Relaxed structures: Ta2B

In Ta2B, a fraction x of the B atoms was replaced by P. Every composition used one cell of 12 atoms with 4 of these sites, and the atoms and the lattice relaxed.

Ta2B (I4/mcm), relaxed in r2SCAN (VASP):
{"group": "I4/mcm", "cell": {"a": 5.798, "c": 4.861}, "sites": [["B", "4a", 0, 0, 0.25], ["Ta", "8h", 0.1664, 0.3336, 0]]}

Ta8B3P (P422), relaxed in PBEsol (VASP):
{"group": "P422", "cell": {"a": 5.823, "c": 4.9}, "sites": [["B", "1a", 0, 0, 0], ["B", "1c", 0.5, 0.5, 0], ["B", "1d", 0.5, 0.5, 0.5], ["P", "1b", 0, 0, 0.5], ["Ta", "8p", 0.1749, 0.3412, 0.754]]}

Ta4BP (I422), relaxed in r2SCAN (VASP):
{"group": "I422", "cell": {"a": 5.925, "c": 4.971}, "sites": [["B", "2a", 0, 0, 0], ["P", "2b", 0, 0, 0.5], ["Ta", "8j", 0.1672, 0.3328, 0.75]]}

Ta4BP (I422), relaxed in PBEsol (VASP):
{"group": "I422", "cell": {"a": 5.89, "c": 4.953}, "sites": [["B", "2a", 0, 0, 0], ["P", "2b", 0, 0, 0.5], ["Ta", "8j", 0.167, 0.333, 0.75]]}

Ta8BP3 (P422), relaxed in PBEsol (VASP):
{"group": "P422", "cell": {"a": 5.907, "c": 5.084}, "sites": [["B", "1d", 0.5, 0.5, 0.5], ["P", "1a", 0, 0, 0], ["P", "1b", 0, 0, 0.5], ["P", "1c", 0.5, 0.5, 0], ["Ta", "8p", 0.1718, 0.3375, 0.7447]]}

Ta2P (I4/mcm), relaxed in r2SCAN (VASP):
{"group": "I4/mcm", "cell": {"a": 5.965, "c": 5.226}, "sites": [["P", "4a", 0, 0, 0.25], ["Ta", "8h", 0.167, 0.333, 0]]}

Ta2P (I4/mcm), relaxed in PBEsol (VASP):
{"group": "I4/mcm", "cell": {"a": 5.94, "c": 5.193}, "sites": [["P", "4a", 0, 0, 0.25], ["Ta", "8h", 0.1667, 0.3333, 0]]}
